Relaxed structures: Co3Ni

In Co3Ni, every Co atom was replaced by Fe, Rh or Ir. Each began in the structure of Co3Ni, and the atoms and the lattice relaxed within its symmetry.

Co3Ni (R-3m), spin-polarized, relaxed in LDA (SIESTA):
{"group": "R-3m", "cell": {"a": 2.416, "c": 23.771}, "sites": [["Co", "3b", 0, 0, 0.5], ["Co", "6c", 0, 0, 0.2495], ["Ni", "3a", 0, 0, 0]]}

Rh3Ni (R-3m), spin-polarized, relaxed in LDA (SIESTA):
{"group": "R-3m", "cell": {"a": 2.631, "c": 25.207}, "sites": [["Ni", "3a", 0, 0, 0], ["Rh", "3b", 0, 0, 0.5], ["Rh", "6c", 0, 0, 0.2531]]}

Rh3Ni (R-3m), held on the lattice of Co3Ni, spin-polarized, relaxed in PBEsol (VASP):
{"group": "R-3m", "cell": {"a": 2.446, "c": 24.032}, "sites": [["Ni", "3a", 0, 0, 0], ["Rh", "3b", 0, 0, 0.5], ["Rh", "6c", 0, 0, 0.2536]]}

Rh3Ni (R-3m), held on the lattice of Co3Ni, spin-polarized, relaxed in LDA (SIESTA):
{"group": "R-3m", "cell": {"a": 2.416, "c": 23.766}, "sites": [["Ni", "3a", 0, 0, 0], ["Rh", "3b", 0, 0, 0.5], ["Rh", "6c", 0, 0, 0.2537]]}
